Relaxed structures: Si4GeSn3

Biaxial strain was applied to Si4GeSn3 in the (0001) plane. Positive strain is tensile. Indices refer to the conventional cell of the ordered crystal (R3m). The atoms and the rest of the lattice relaxed, so that the only stress is the imposed one.

Si4GeSn3 (R3m), -1.6% biaxial strain in the (0001) plane, relaxed in PBEsol (VASP):
{"group": "R3m", "cell": {"a": 4.057, "c": 41.575}, "sites": [["Ge", "3a", 0, 0, 0.6311], ["Si", "3a", 0, 0, 0.0544], ["Si", "3a", 0, 0, 0.3152], ["Si", "3a", 0, 0, 0.3718], ["Si", "3a", 0, 0, 0.8775], ["Sn", "3a", 0, 0, 0.1166], ["Sn", "3a", 0, 0, 0.5674], ["Sn", "3a", 0, 0, 0.816]]}

Si4GeSn3 (R3m), -0.8% biaxial strain in the (0001) plane, relaxed in PBEsol (VASP):
{"group": "R3m", "cell": {"a": 4.09, "c": 41.362}, "sites": [["Ge", "3a", 0, 0, 0.6312], ["Si", "3a", 0, 0, 0.0544], ["Si", "3a", 0, 0, 0.3151], ["Si", "3a", 0, 0, 0.372], ["Si", "3a", 0, 0, 0.8776], ["Sn", "3a", 0, 0, 0.1169], ["Sn", "3a", 0, 0, 0.5671], ["Sn", "3a", 0, 0, 0.8157]]}

Si4GeSn3 (R3m), +0.8% biaxial strain in the (0001) plane, relaxed in PBEsol (VASP):
{"group": "R3m", "cell": {"a": 4.156, "c": 41.01}, "sites": [["Ge", "3a", 0, 0, 0.3686], ["Si", "3a", 0, 0, 0.1222], ["Si", "3a", 0, 0, 0.6278], ["Si", "3a", 0, 0, 0.6851], ["Si", "3a", 0, 0, 0.9457], ["Sn", "3a", 0, 0, 0.1847], ["Sn", "3a", 0, 0, 0.4333], ["Sn", "3a", 0, 0, 0.8827]]}

Si4GeSn3 (R3m), +1.6% biaxial strain in the (0001) plane, relaxed in PBEsol (VASP):
{"group": "R3m", "cell": {"a": 4.189, "c": 40.847}, "sites": [["Ge", "3a", 0, 0, 0.3684], ["Si", "3a", 0, 0, 0.122], ["Si", "3a", 0, 0, 0.6276], ["Si", "3a", 0, 0, 0.6852], ["Si", "3a", 0, 0, 0.9458], ["Sn", "3a", 0, 0, 0.1849], ["Sn", "3a", 0, 0, 0.4335], ["Sn", "3a", 0, 0, 0.8824]]}

Si4GeSn3 (R3m), +1.6% biaxial strain in the (0001) plane, other dimensions held, relaxed in PBEsol (VASP):
{"group": "R3m", "cell": {"a": 4.189, "c": 41.184}, "sites": [["Ge", "3a", 0, 0, 0.3686], ["Si", "3a", 0, 0, 0.1222], ["Si", "3a", 0, 0, 0.6278], ["Si", "3a", 0, 0, 0.6851], ["Si", "3a", 0, 0, 0.9456], ["Sn", "3a", 0, 0, 0.1848], ["Sn", "3a", 0, 0, 0.4335], ["Sn", "3a", 0, 0, 0.8824]]}
